Relaxed structures from a DFT study of interstitial F in Si2CN4 (Aea2)

They can include metastable forms and reference structures, such as a clean host or a free molecule. Learned potentials proposed many of the starting structures, and made any amorphous part.

A periodic cell (C12FN48Si24, charge -1), relaxed in r2SCAN:
85
Lattice="10.9346 0 0 5.4673 -6.963 -7.2743 5.4673 6.963 -7.2743" pbc="T T T"
C 10.942 0.02 -14.279
C 16.408 -0.046 -14.325
N 13.987 -1.135 -12.026
C 13.735 0.037 -11.949
N 19.294 -1.19 -11.796
C 19.117 0.001 -11.839
N 13.506 1.218 -11.829
N 18.937 1.194 -11.826
Si 7.657 -4.155 -9.686
Si 13.151 -4.054 -9.678
Si 10.414 -2.844 -9.711
Si 15.881 -2.764 -9.68
Si 11.476 2.805 -9.688
Si 16.921 2.887 -9.654
Si 14.176 4.213 -9.691
Si 8.705 4.116 -9.645
N 16.292 -1.141 -9.452
C 10.984 -0.026 -9.467
C 16.382 0.065 -9.46
N 11.238 1.152 -9.459
N 10.749 -1.208 -9.416
N 16.462 1.266 -9.414
N 11.63 -3.786 -8.914
N 17.086 -3.746 -8.927
N 8.906 -3.229 -8.949
N 14.362 -3.089 -8.91
N 7.459 3.247 -8.88
N 12.973 3.231 -8.935
N 10.23 3.716 -8.932
N 15.689 3.876 -8.945
N 8.351 1.065 -7.885
C 8.387 -0.073 -7.471
Si 11.479 -4.176 -7.251
Si 5.982 -4.117 -7.253
Si 8.741 -2.845 -7.279
Si 13.153 2.862 -7.264
Si 10.374 4.085 -7.262
Si 15.889 4.16 -7.255
Si 14.193 -2.78 -7.227
Si 7.691 2.557 -7.195
N 11.166 -5.822 -7.011
N 5.572 -5.739 -6.996
N 8.414 -1.212 -7.048
C 13.675 0.035 -7.004
N 13.566 1.235 -7.031
N 10.72 5.733 -7.04
N 5.375 5.782 -6.953
N 13.782 -1.166 -6.918
N 6.106 3.104 -6.556
N 7.506 -3.783 -6.512
N 12.986 -3.784 -6.496
N 10.24 -3.235 -6.505
N 15.712 -3.139 -6.49
N 11.634 3.174 -6.507
N 8.894 3.67 -6.508
N 14.347 3.85 -6.515
F 7.641 1.57 -5.694
Si 6.059 2.76 -4.858
Si 8.743 4.149 -4.866
Si 7.663 -4.125 -4.833
Si 13.124 -4.136 -4.812
Si 4.924 -2.791 -4.808
Si 10.393 -2.817 -4.844
Si 11.467 2.828 -4.83
Si 14.221 4.149 -4.824
N 5.302 -1.169 -4.561
N 10.769 -1.186 -4.629
C 10.931 0.008 -4.628
N 11.107 1.198 -4.569
C 5.421 0.029 -4.473
N 5.504 1.225 -4.312
N 6.147 -3.772 -4.085
N 11.609 -3.761 -4.073
N 3.409 -3.173 -4.065
N 8.873 -3.14 -4.089
N 12.987 3.173 -4.087
N 4.802 3.787 -4.113
N 10.25 3.796 -4.074
N 7.469 3.376 -4.02
N 3.003 -1.178 -2.151
N 8.294 -1.124 -2.192
C 2.732 -0.007 -2.165
C 8.216 0.081 -2.231
N 8.145 1.285 -2.214
N 2.463 1.17 -2.121

A periodic cell (C12FN48Si24, atomic moments summing to 0.7 μB), relaxed in r2SCAN:
85
Lattice="10.9346 0 0 5.4673 -6.963 -7.2743 5.4673 6.963 -7.2743" pbc="T T T"
C 11.426 -0.118 -14.265
C 16.36 0.018 -14.3
C 19.087 -0.009 -11.882
N 18.912 1.182 -11.869
N 19.25 -1.202 -11.823
C 13.684 0.013 -11.814
N 13.518 1.207 -11.823
N 13.848 -1.18 -11.741
Si 7.65 -4.137 -9.694
Si 13.105 -4.13 -9.689
Si 10.372 -2.804 -9.69
Si 15.856 -2.813 -9.682
Si 11.436 2.827 -9.686
Si 16.906 2.838 -9.685
Si 8.716 4.157 -9.719
Si 14.166 4.162 -9.691
C 10.902 0.012 -9.457
N 10.767 -1.185 -9.435
N 16.269 -1.192 -9.406
C 16.404 0.007 -9.436
N 11.038 1.209 -9.415
N 16.545 1.206 -9.402
N 11.585 -3.778 -8.942
N 17.058 -3.819 -8.942
N 14.327 -3.156 -8.947
N 8.848 -3.138 -8.942
N 7.487 3.223 -8.941
N 12.959 3.175 -8.944
N 10.22 3.805 -8.944
N 15.686 3.817 -8.943
Si 5.982 -4.187 -7.265
Si 11.427 -4.132 -7.265
Si 8.7 -2.791 -7.263
Si 14.179 -2.824 -7.266
Si 13.104 2.815 -7.268
Si 7.641 2.865 -7.266
Si 10.38 4.161 -7.266
Si 15.82 4.194 -7.27
N 11.025 -5.748 -6.986
N 8.324 -1.164 -6.978
N 13.856 -1.191 -6.97
C 8.134 0.028 -7.021
C 13.663 -0.001 -7.019
N 7.946 1.22 -7.007
N 13.473 1.189 -7.006
N 10.763 5.782 -7.004
N 16.087 5.854 -6.956
F 7.313 6.526 -7.045
N 5.669 -5.835 -6.934
N 7.49 -3.783 -6.511
N 12.946 -3.778 -6.521
N 10.216 -3.15 -6.518
N 15.688 -3.226 -6.528
N 11.589 3.18 -6.516
N 6.131 3.259 -6.515
N 8.865 3.813 -6.505
N 14.319 3.79 -6.522
Si 4.919 -2.833 -4.86
Si 13.105 -4.152 -4.848
Si 7.653 -4.14 -4.831
Si 10.379 -2.807 -4.838
Si 5.967 2.838 -4.845
Si 11.438 2.824 -4.838
Si 14.165 4.149 -4.843
Si 8.71 4.164 -4.821
C 5.442 0.001 -4.67
N 5.29 -1.195 -4.645
N 10.768 -1.189 -4.561
C 10.911 0.007 -4.597
N 5.596 1.199 -4.649
N 11.052 1.204 -4.572
N 6.135 -3.784 -4.088
N 11.594 -3.781 -4.09
N 3.409 -3.204 -4.109
N 8.858 -3.152 -4.093
N 7.484 3.186 -4.094
N 12.954 3.177 -4.095
N 4.742 3.786 -4.087
N 10.227 3.793 -4.085
N 2.918 -1.164 -2.308
C 2.766 0.027 -2.262
C 8.161 0.012 -2.171
N 2.618 1.22 -2.162
N 8.304 -1.184 -2.137
N 8.013 1.209 -2.147

A periodic cell (C12FN48Si24, charge -1), relaxed in r2SCAN:
85
Lattice="10.9346 0 0 5.4673 -6.963 -7.2743 5.4673 6.963 -7.2743" pbc="T T T"
C 10.937 0.008 -14.342
C 16.361 -0.035 -14.342
F 18.035 -1.726 -12.608
N 13.817 -1.207 -11.888
C 13.662 -0.013 -11.909
N 13.519 1.185 -11.872
N 18.951 1.243 -11.8
C 19.475 0.158 -11.733
N 9.092 -0.918 -11.614
Si 13.102 -4.157 -9.705
Si 7.652 -4.143 -9.7
Si 10.377 -2.858 -9.723
Si 15.837 -2.836 -9.704
Si 11.441 2.755 -9.703
Si 16.898 2.814 -9.711
Si 8.707 4.135 -9.7
Si 14.161 4.13 -9.7
C 16.374 -0.012 -9.491
N 11.109 1.116 -9.469
N 16.53 1.183 -9.47
N 16.215 -1.207 -9.444
C 10.991 -0.086 -9.424
N 10.895 -1.283 -9.303
N 11.574 -3.878 -8.955
N 14.31 -3.163 -8.95
N 7.472 3.181 -8.954
N 12.948 3.158 -8.954
N 10.205 3.703 -8.962
N 15.675 3.766 -8.96
N 17.053 -3.801 -8.944
N 8.861 -3.172 -8.938
Si 11.441 -4.191 -7.269
Si 5.959 -4.144 -7.268
Si 8.711 -2.832 -7.27
Si 14.162 -2.796 -7.273
Si 7.621 2.809 -7.277
Si 13.139 2.861 -7.257
Si 10.372 4.096 -7.293
Si 15.842 4.155 -7.283
N 10.644 5.758 -7.18
N 7.981 1.173 -7.053
N 5.397 5.772 -7.142
N 8.351 -1.206 -6.97
N 13.795 -1.168 -6.99
C 8.166 -0.017 -7.041
C 13.691 0.037 -7.029
N 13.595 1.239 -7.009
N 5.554 -5.754 -6.948
N 11.113 -5.815 -6.931
N 7.481 -3.794 -6.524
N 12.951 -3.776 -6.527
N 10.22 -3.21 -6.524
N 15.685 -3.154 -6.528
N 11.578 3.109 -6.548
N 6.112 3.173 -6.529
N 8.856 3.749 -6.526
N 14.331 3.884 -6.539
Si 7.642 -4.161 -4.852
Si 10.369 -2.812 -4.857
Si 8.692 4.115 -4.853
Si 14.015 4.439 -4.875
Si 13.111 -4.12 -4.847
Si 4.92 -2.817 -4.845
Si 5.907 2.841 -4.844
Si 11.478 2.846 -4.839
N 5.354 -1.216 -4.558
N 10.727 -1.181 -4.617
C 5.48 -0.014 -4.617
C 10.935 0.01 -4.615
N 5.629 1.178 -4.619
N 11.148 1.194 -4.555
N 6.117 -3.829 -4.107
N 11.592 -3.765 -4.105
N 8.852 -3.176 -4.107
N 3.391 -3.137 -4.11
N 7.454 3.178 -4.102
N 12.976 3.21 -4.068
N 10.199 3.75 -4.099
N 4.689 3.762 -4.105
N 2.901 -1.197 -2.161
N 8.32 -1.206 -2.16
C 2.719 -0.004 -2.167
C 8.204 -0.007 -2.208
N 8.099 1.194 -2.201
N 2.537 1.187 -2.112

A periodic cell (C12FN48Si24, net moment 1 μB), relaxed in HSE06:
85
Lattice="10.9346 0 0 5.4673 -6.963 -7.2743 5.4673 6.963 -7.2743" pbc="T T T"
C 16.419 -0.065 -14.32
C 10.895 -0.048 -14.346
F 19.252 -1.442 -12.249
N 13.838 -1.226 -11.932
C 13.66 -0.041 -11.936
N 13.478 1.143 -11.891
N 19.206 1.29 -11.802
C 8.225 0.569 -10.796
N 8.218 -0.176 -9.862
Si 7.691 -4.155 -9.707
Si 13.144 -4.211 -9.73
Si 10.441 -2.85 -9.712
Si 15.869 -2.843 -9.724
Si 11.463 2.758 -9.738
Si 16.916 2.793 -9.721
Si 8.737 4.14 -9.7
Si 14.183 4.092 -9.728
N 16.15 -1.194 -9.462
C 11.025 -0.071 -9.494
C 16.311 -0.006 -9.49
N 11.077 1.127 -9.507
N 16.443 1.188 -9.476
N 10.988 -1.271 -9.433
N 11.623 -3.885 -8.976
N 17.106 -3.786 -8.972
N 14.365 -3.253 -8.973
N 8.915 -3.184 -8.969
N 7.515 3.136 -8.986
N 12.982 3.094 -8.987
N 10.252 3.728 -8.977
N 15.715 3.787 -8.991
Si 6.013 -4.196 -7.306
Si 11.462 -4.219 -7.292
Si 14.204 -2.903 -7.301
Si 8.744 -2.839 -7.289
Si 13.13 2.705 -7.321
Si 7.685 2.77 -7.305
Si 10.427 4.085 -7.3
Si 15.871 4.097 -7.31
N 5.664 -5.836 -7.097
C 13.621 -0.114 -7.076
N 13.407 1.061 -7.098
N 11.08 -5.837 -6.991
N 13.82 -1.292 -6.996
C 8.209 -0.043 -7.022
N 8.017 1.14 -7.026
N 10.814 5.709 -7.047
N 16.129 5.74 -7.007
N 8.4 -1.224 -6.932
N 7.523 -3.825 -6.555
N 6.184 3.173 -6.556
N 14.401 3.582 -6.573
N 8.913 3.727 -6.553
N 12.983 -3.862 -6.544
N 10.258 -3.227 -6.549
N 15.717 -3.248 -6.549
N 11.638 3.115 -6.545
Si 7.665 -4.189 -4.88
Si 13.145 -4.082 -4.858
Si 10.393 -2.851 -4.878
Si 4.96 -2.825 -4.89
Si 6.007 2.805 -4.884
Si 11.473 2.771 -4.864
Si 14.213 4.002 -4.928
Si 8.741 4.106 -4.882
N 5.379 -1.203 -4.685
C 5.486 -0.009 -4.683
N 10.749 -1.223 -4.611
C 10.931 -0.039 -4.627
N 11.116 1.145 -4.585
N 5.59 1.185 -4.632
N 6.15 -3.814 -4.13
N 11.624 -3.802 -4.123
N 8.888 -3.233 -4.128
N 3.43 -3.11 -4.123
N 7.517 3.148 -4.124
N 12.988 3.133 -4.112
N 10.255 3.749 -4.127
N 4.784 3.776 -4.126
N 8.28 -1.262 -2.188
C 8.179 -0.069 -2.239
C 2.757 -0.012 -2.172
N 8.071 1.124 -2.244
N 2.607 1.176 -2.183
N 2.908 -1.203 -2.11

A periodic cell (C12FN48Si24, charge -1), relaxed in HSE06:
85
Lattice="10.9346 0 0 5.4673 -6.963 -7.2743 5.4673 6.963 -7.2743" pbc="T T T"
C 10.9 0.017 -14.32
C 16.424 -0.037 -14.308
N 19.292 -1.174 -11.9
C 13.667 -0.012 -11.894
C 19.141 0.011 -11.895
N 13.453 1.172 -11.9
N 13.885 -1.188 -11.84
N 19.009 1.206 -11.841
Si 7.642 -4.109 -9.723
Si 13.106 -4.128 -9.699
Si 10.369 -2.805 -9.701
Si 15.856 -2.819 -9.698
Si 11.427 2.834 -9.696
Si 16.907 2.827 -9.697
Si 14.165 4.148 -9.706
Si 8.706 4.206 -9.696
N 10.82 -1.185 -9.481
C 10.933 0.009 -9.484
N 16.204 -1.18 -9.394
C 16.388 0.004 -9.442
N 11.056 1.201 -9.442
N 16.57 1.19 -9.439
N 8.844 -3.097 -8.951
N 12.939 3.203 -8.952
N 7.468 3.26 -8.955
N 11.583 -3.79 -8.944
N 17.067 -3.78 -8.932
N 14.327 -3.172 -8.938
N 10.212 3.799 -8.946
N 15.672 3.777 -8.948
Si 11.429 -4.167 -7.27
Si 5.978 -4.132 -7.268
Si 8.706 -2.775 -7.266
Si 14.162 -2.82 -7.264
Si 13.113 2.806 -7.278
Si 7.64 2.866 -7.287
Si 10.408 4.102 -7.251
Si 15.824 4.156 -7.272
N 7.907 1.198 -7.18
C 8.159 0.034 -7.071
C 13.675 -0.009 -7.073
N 13.593 1.182 -7.148
N 16.178 5.798 -7.061
N 5.621 -5.762 -6.981
N 11.068 -5.802 -7.002
N 13.766 -1.203 -6.962
N 10.854 5.732 -7.017
N 8.385 -1.142 -6.944
N 12.949 -3.803 -6.523
N 7.483 -3.747 -6.517
N 10.216 -3.19 -6.524
N 15.681 -3.177 -6.519
N 11.604 3.087 -6.531
N 6.129 3.222 -6.519
N 8.848 3.849 -6.542
N 14.319 3.782 -6.52
F 9.852 1.74 -5.33
Si 7.639 -4.152 -4.852
Si 11.283 2.524 -4.873
Si 13.124 -4.146 -4.842
Si 4.909 -2.802 -4.849
Si 10.381 -2.839 -4.846
Si 5.957 2.848 -4.848
Si 8.747 4.118 -4.833
Si 14.106 4.12 -4.838
N 5.305 -1.176 -4.606
C 5.455 0.015 -4.638
N 5.613 1.202 -4.623
N 10.752 -1.231 -4.531
C 11.277 -0.153 -4.464
N 11.826 0.917 -4.351
N 6.124 -3.776 -4.1
N 11.598 -3.816 -4.105
N 8.866 -3.205 -4.097
N 3.389 -3.142 -4.097
N 7.461 3.222 -4.091
N 12.882 3.205 -4.101
N 4.715 3.776 -4.095
N 10.246 3.752 -4.066
N 8.338 -1.176 -2.205
N 2.901 -1.116 -2.2
C 8.178 0.012 -2.221
C 2.778 0.079 -2.153
N 8.015 1.2 -2.181
N 2.674 1.269 -2.04

A periodic cell (C12FN48Si24, net moment 1 μB), relaxed in HSE06:
85
Lattice="10.9346 0 0 5.4673 -6.963 -7.2743 5.4673 6.963 -7.2743" pbc="T T T"
C 10.901 0.029 -14.322
C 16.409 -0.022 -14.323
N 13.871 -1.162 -11.86
N 19.255 -1.198 -11.881
C 13.657 0.014 -11.902
C 19.124 -0.01 -11.89
N 13.446 1.197 -11.895
N 19.003 1.185 -11.848
Si 7.636 -4.106 -9.719
Si 13.11 -4.121 -9.711
Si 10.375 -2.805 -9.708
Si 15.849 -2.803 -9.689
Si 11.436 2.83 -9.704
Si 16.911 2.82 -9.676
Si 8.715 4.172 -9.7
Si 14.169 4.155 -9.705
N 10.794 -1.182 -9.479
C 10.926 0.01 -9.489
N 11.064 1.2 -9.453
N 16.205 -1.172 -9.395
C 16.373 0.012 -9.434
N 16.538 1.2 -9.419
N 11.59 -3.787 -8.954
N 8.853 -3.125 -8.953
N 7.483 3.229 -8.955
N 12.953 3.194 -8.961
N 10.222 3.795 -8.951
N 15.684 3.801 -8.957
N 17.063 -3.779 -8.942
N 14.322 -3.159 -8.944
Si 11.446 -4.169 -7.286
Si 5.969 -4.12 -7.271
Si 8.707 -2.777 -7.273
Si 14.162 -2.81 -7.27
Si 13.121 2.82 -7.285
Si 7.641 2.855 -7.282
Si 10.405 4.123 -7.266
Si 15.839 4.169 -7.277
C 8.184 0.03 -7.05
C 13.647 -0.002 -7.059
N 7.913 1.191 -7.131
N 13.544 1.19 -7.086
N 16.185 5.808 -7.057
N 11.067 -5.79 -7.023
N 5.617 -5.75 -6.993
N 13.743 -1.198 -6.975
N 10.819 5.75 -7.025
N 8.446 -1.141 -6.932
N 12.958 -3.807 -6.526
N 7.481 -3.738 -6.526
N 10.222 -3.202 -6.527
N 15.68 -3.156 -6.522
N 11.62 3.138 -6.535
N 6.132 3.224 -6.524
N 8.863 3.821 -6.535
N 14.332 3.789 -6.533
F 9.952 1.71 -5.342
Si 13.144 -4.167 -4.851
Si 7.625 -4.139 -4.861
Si 10.379 -2.949 -4.853
Si 4.91 -2.789 -4.85
Si 11.305 2.652 -4.879
Si 5.959 2.849 -4.855
Si 14.119 4.119 -4.854
Si 8.726 4.153 -4.842
N 5.284 -1.165 -4.595
C 5.45 0.023 -4.634
N 5.617 1.209 -4.624
N 10.855 -1.314 -4.49
C 11.275 -0.208 -4.372
N 11.64 0.946 -4.23
N 6.125 -3.763 -4.104
N 11.616 -3.842 -4.096
N 3.391 -3.153 -4.105
N 8.867 -3.191 -4.107
N 7.47 3.219 -4.104
N 12.894 3.168 -4.121
N 4.715 3.779 -4.101
N 10.229 3.786 -4.068
N 8.347 -1.169 -2.234
N 2.889 -1.15 -2.188
C 2.752 0.042 -2.182
C 8.179 0.019 -2.238
N 8.017 1.206 -2.198
N 2.597 1.231 -2.145

A periodic cell (C12FN48Si24, charge +1), relaxed in HSE06:
85
Lattice="10.9346 0 0 5.4673 -6.963 -7.2743 5.4673 6.963 -7.2743" pbc="T T T"
C 11.041 -0.049 -14.416
C 16.411 0.008 -14.336
N 13.815 -1.206 -11.902
C 13.686 -0.015 -11.909
N 13.538 1.176 -11.881
N 19.348 -1.173 -11.837
C 19.061 -0.007 -11.832
N 18.782 1.158 -11.795
Si 7.693 -4.174 -9.709
Si 13.175 -4.141 -9.697
Si 10.435 -2.824 -9.7
Si 15.885 -2.792 -9.718
Si 11.491 2.804 -9.703
Si 16.955 2.811 -9.725
Si 8.754 4.117 -9.712
Si 14.215 4.158 -9.711
C 10.957 -0.01 -9.455
C 16.416 0.01 -9.484
N 16.547 1.2 -9.467
N 10.754 -1.191 -9.421
N 16.284 -1.181 -9.446
N 11.157 1.172 -9.44
N 11.66 -3.781 -8.954
N 17.109 -3.769 -8.964
N 8.925 -3.231 -8.961
N 7.527 3.166 -8.955
N 13.001 3.199 -8.956
N 10.265 3.767 -8.96
N 15.734 3.769 -8.963
N 14.383 -3.157 -8.948
Si 11.494 -4.145 -7.28
Si 6.039 -4.006 -7.297
Si 8.766 -2.84 -7.295
Si 14.203 -2.775 -7.277
Si 7.719 2.778 -7.288
Si 13.167 2.849 -7.281
Si 15.906 4.022 -7.3
Si 10.426 4.151 -7.289
C 8.202 -0.041 -7.07
N 5.468 5.762 -7.149
N 10.752 5.788 -7.051
N 11.129 -5.771 -7.024
N 5.432 -5.745 -6.958
N 8.315 -1.235 -7.049
N 13.83 -1.15 -7.023
C 13.708 0.043 -7.039
N 8.077 1.151 -7.043
N 13.59 1.237 -7.004
N 7.546 -3.832 -6.54
N 13.005 -3.769 -6.523
N 10.269 -3.177 -6.534
N 15.743 -3.122 -6.533
N 6.2 3.148 -6.523
N 11.663 3.213 -6.529
N 8.919 3.759 -6.535
N 14.399 3.843 -6.53
F 15.13 -5.69 -6.304
Si 10.411 -2.788 -4.864
Si 11.495 2.832 -4.861
Si 8.755 4.132 -4.863
Si 7.699 -4.161 -4.844
Si 13.126 -4.149 -4.848
Si 4.957 -2.817 -4.834
Si 6.03 2.797 -4.836
Si 14.233 4.162 -4.833
N 10.742 -1.155 -4.624
C 5.48 -0.011 -4.588
C 10.93 0.028 -4.644
N 5.635 1.178 -4.583
N 11.114 1.211 -4.61
N 5.319 -1.198 -4.54
N 6.175 -3.809 -4.115
N 11.634 -3.728 -4.103
N 3.45 -3.23 -4.107
N 8.899 -3.167 -4.111
N 7.547 3.161 -4.103
N 13.018 3.167 -4.107
N 4.821 3.792 -4.109
N 10.275 3.801 -4.112
N 2.911 -1.207 -2.226
C 2.702 -0.03 -2.197
C 8.257 0.013 -2.183
N 8.099 1.2 -2.154
N 8.435 -1.173 -2.145
N 2.455 1.145 -2.094

A periodic cell (C12FN48Si24, charge +1), relaxed in DD-RSH-CAM:
85
Lattice="10.9346 0 0 5.4673 -6.963 -7.2743 5.4673 6.963 -7.2743" pbc="T T T"
C 11.005 -0.05 -14.415
C 16.416 0.005 -14.354
N 13.853 -1.192 -11.921
N 19.374 -1.161 -11.878
C 13.687 -0.013 -11.93
C 19.077 -0.004 -11.862
N 13.502 1.166 -11.914
N 18.789 1.152 -11.821
Si 7.695 -4.168 -9.696
Si 13.168 -4.142 -9.686
Si 10.434 -2.822 -9.691
Si 15.883 -2.797 -9.704
Si 11.487 2.805 -9.694
Si 16.959 2.808 -9.712
Si 8.755 4.123 -9.7
Si 14.213 4.155 -9.699
N 10.737 -1.18 -9.454
N 16.249 -1.173 -9.47
C 10.958 -0.009 -9.482
C 16.418 0.006 -9.499
N 11.177 1.163 -9.47
N 16.586 1.184 -9.483
N 11.666 -3.758 -8.933
N 17.122 -3.747 -8.942
N 8.933 -3.243 -8.939
N 14.392 -3.188 -8.929
N 7.518 3.195 -8.934
N 12.987 3.218 -8.938
N 10.255 3.747 -8.938
N 15.722 3.74 -8.943
Si 11.496 -4.148 -7.267
Si 6.036 -3.996 -7.282
Si 8.769 -2.835 -7.28
Si 14.203 -2.782 -7.267
Si 7.715 2.785 -7.276
Si 13.158 2.84 -7.272
Si 15.897 4.01 -7.287
Si 10.425 4.151 -7.275
N 5.422 5.772 -7.158
N 11.158 -5.785 -7.05
N 8.365 -1.213 -7.066
N 13.852 -1.148 -7.05
C 8.213 -0.031 -7.085
C 13.696 0.034 -7.063
N 8.053 1.149 -7.064
N 10.734 5.796 -7.07
N 5.423 -5.743 -6.959
N 13.544 1.216 -7.033
N 7.533 -3.798 -6.521
N 12.999 -3.758 -6.504
N 10.26 -3.204 -6.514
N 15.735 -3.132 -6.512
N 6.206 3.174 -6.501
N 11.669 3.231 -6.508
N 8.926 3.744 -6.516
N 14.401 3.807 -6.509
F 15.156 -5.684 -6.309
Si 10.414 -2.796 -4.851
Si 8.758 4.133 -4.851
Si 7.697 -4.157 -4.835
Si 13.129 -4.149 -4.836
Si 4.956 -2.811 -4.82
Si 6.031 2.801 -4.821
Si 11.492 2.825 -4.848
Si 14.229 4.16 -4.821
C 10.939 0.018 -4.659
N 5.291 -1.181 -4.567
N 10.726 -1.154 -4.643
C 5.482 -0.005 -4.609
N 5.669 1.171 -4.606
N 11.149 1.19 -4.631
N 6.186 -3.778 -4.095
N 11.645 -3.718 -4.083
N 3.457 -3.241 -4.088
N 8.913 -3.195 -4.089
N 7.536 3.191 -4.083
N 13.005 3.189 -4.086
N 4.805 3.768 -4.09
N 10.263 3.769 -4.089
N 2.941 -1.19 -2.236
N 8.459 -1.166 -2.17
C 2.711 -0.024 -2.21
C 8.251 0.009 -2.206
N 8.063 1.185 -2.184
N 2.449 1.142 -2.12

A periodic cell (C12FN48Si24, net moment 1 μB), relaxed in DD-RSH-CAM:
85
Lattice="10.9346 0 0 5.4673 -6.963 -7.2743 5.4673 6.963 -7.2743" pbc="T T T"
C 10.896 -0.051 -14.357
C 16.435 -0.059 -14.337
F 19.324 -1.507 -12.158
C 13.666 -0.045 -11.956
N 13.874 -1.217 -11.949
N 13.457 1.128 -11.922
N 19.132 1.309 -11.854
C 8.196 0.615 -10.843
N 8.218 -0.092 -9.893
Si 7.679 -4.179 -9.694
Si 13.149 -4.201 -9.715
Si 10.432 -2.873 -9.707
Si 15.872 -2.84 -9.711
Si 11.461 2.753 -9.722
Si 16.914 2.8 -9.711
Si 8.741 4.137 -9.683
Si 14.184 4.096 -9.712
N 10.916 -1.267 -9.485
N 16.149 -1.185 -9.492
C 11.008 -0.078 -9.522
C 16.323 -0.006 -9.52
N 11.117 1.11 -9.521
N 16.474 1.179 -9.518
N 11.64 -3.852 -8.95
N 17.109 -3.776 -8.952
N 14.375 -3.258 -8.954
N 8.913 -3.222 -8.956
N 12.966 3.129 -8.966
N 7.505 3.154 -8.969
N 10.242 3.703 -8.953
N 15.702 3.757 -8.96
Si 6 -4.2 -7.293
Si 11.46 -4.204 -7.277
Si 14.209 -2.879 -7.292
Si 8.729 -2.848 -7.286
Si 13.131 2.72 -7.312
Si 7.688 2.77 -7.296
Si 10.428 4.09 -7.287
Si 15.871 4.092 -7.287
N 5.675 -5.848 -7.104
C 13.643 -0.088 -7.1
C 8.205 -0.043 -7.06
N 7.996 1.131 -7.05
N 13.39 1.072 -7.117
N 10.784 5.727 -7.071
N 11.148 -5.844 -7.013
N 8.414 -1.216 -6.996
N 13.889 -1.25 -7.037
N 16.121 5.744 -7.031
N 7.501 -3.808 -6.535
N 12.958 -3.781 -6.523
N 10.229 -3.253 -6.529
N 15.701 -3.271 -6.525
N 11.651 3.142 -6.526
N 6.196 3.182 -6.534
N 14.406 3.571 -6.545
N 8.923 3.71 -6.533
Si 7.658 -4.195 -4.868
Si 4.957 -2.835 -4.874
Si 10.37 -2.847 -4.868
Si 6.029 2.782 -4.871
Si 11.468 2.764 -4.857
Si 14.225 3.949 -4.898
Si 8.75 4.106 -4.868
Si 13.129 -4.032 -4.848
N 5.373 -1.214 -4.7
N 10.694 -1.209 -4.652
C 5.525 -0.033 -4.701
C 10.896 -0.036 -4.666
N 5.679 1.146 -4.662
N 11.095 1.137 -4.635
N 6.151 -3.813 -4.11
N 11.622 -3.749 -4.1
N 8.884 -3.257 -4.103
N 3.435 -3.119 -4.099
N 12.981 3.101 -4.097
N 7.52 3.169 -4.103
N 4.781 3.689 -4.1
N 10.257 3.736 -4.106
C 8.19 -0.057 -2.25
N 8.337 -1.239 -2.214
C 2.747 -0.025 -2.164
N 8.039 1.124 -2.248
N 2.559 1.15 -2.165
N 2.935 -1.202 -2.115

A periodic cell (C12FN48Si24, charge -1), relaxed in DD-RSH-CAM:
85
Lattice="10.9346 0 0 5.4673 -6.963 -7.2743 5.4673 6.963 -7.2743" pbc="T T T"
C 10.902 0.015 -14.336
C 16.419 -0.023 -14.335
N 13.894 -1.169 -11.864
N 19.309 -1.177 -11.919
C 13.662 -0.002 -11.908
C 19.131 -0.003 -11.917
N 13.428 1.17 -11.912
N 18.966 1.181 -11.876
Si 7.642 -4.119 -9.711
Si 13.113 -4.128 -9.688
Si 10.371 -2.806 -9.691
Si 15.858 -2.816 -9.686
Si 11.434 2.837 -9.683
Si 16.912 2.822 -9.68
Si 8.706 4.19 -9.684
Si 14.173 4.15 -9.693
N 10.766 -1.168 -9.499
C 10.925 0.013 -9.504
C 16.382 0.005 -9.456
N 11.09 1.194 -9.473
N 16.584 1.181 -9.454
N 16.178 -1.167 -9.414
N 11.602 -3.758 -8.928
N 17.08 -3.754 -8.914
N 14.343 -3.196 -8.916
N 8.863 -3.142 -8.929
N 12.938 3.223 -8.933
N 7.468 3.256 -8.93
N 10.205 3.779 -8.93
N 15.671 3.762 -8.928
Si 11.437 -4.156 -7.262
Si 5.982 -4.134 -7.257
Si 8.71 -2.782 -7.255
Si 14.167 -2.82 -7.252
Si 13.112 2.813 -7.265
Si 7.646 2.86 -7.265
Si 15.83 4.155 -7.259
N 7.904 1.191 -7.154
Si 10.403 4.116 -7.246
C 8.167 0.033 -7.079
C 13.669 -0.005 -7.087
N 13.539 1.175 -7.15
N 16.155 5.806 -7.071
N 5.646 -5.776 -7.012
N 11.102 -5.8 -7.037
N 13.805 -1.189 -6.997
N 8.406 -1.137 -6.989
N 10.808 5.758 -7.045
N 12.943 -3.778 -6.499
N 7.479 -3.734 -6.497
N 10.211 -3.21 -6.503
N 15.676 -3.2 -6.5
N 11.614 3.13 -6.515
N 6.14 3.236 -6.498
N 8.854 3.843 -6.525
N 14.336 3.758 -6.499
F 9.881 1.782 -5.351
Si 11.276 2.544 -4.873
Si 13.124 -4.155 -4.83
Si 7.644 -4.145 -4.838
Si 4.911 -2.804 -4.837
Si 10.391 -2.842 -4.832
Si 5.965 2.843 -4.833
Si 8.745 4.13 -4.821
Si 14.112 4.111 -4.822
C 5.449 0.015 -4.653
N 5.264 -1.164 -4.627
N 10.746 -1.229 -4.552
N 5.639 1.19 -4.641
C 11.254 -0.149 -4.491
N 11.789 0.918 -4.386
N 6.14 -3.75 -4.079
N 11.61 -3.803 -4.081
N 3.404 -3.177 -4.077
N 8.883 -3.221 -4.077
N 7.463 3.236 -4.074
N 12.884 3.205 -4.084
N 4.718 3.758 -4.078
N 10.235 3.75 -4.047
N 8.368 -1.166 -2.224
N 2.915 -1.127 -2.219
C 8.179 0.011 -2.238
C 2.761 0.058 -2.175
N 7.985 1.187 -2.206
N 2.622 1.237 -2.071
